Relaxed structures: PtZnSn2

In PtZnSn2, every Sn atom was replaced by Si, Ge or Sb. Each began in the structure of PtZnSn2, and the atoms and the lattice relaxed within its symmetry.

PtZnGe2 (P-3m1), held on the lattice of PtZnSn2, relaxed in LDA (VASP):
{"group": "P-3m1", "cell": {"a": 4.273, "c": 5.111}, "sites": [["Ge", "2d", "1/3", "2/3", 0.3163], ["Pt", "1b", 0, 0, 0.5], ["Zn", "1a", 0, 0, 0]]}
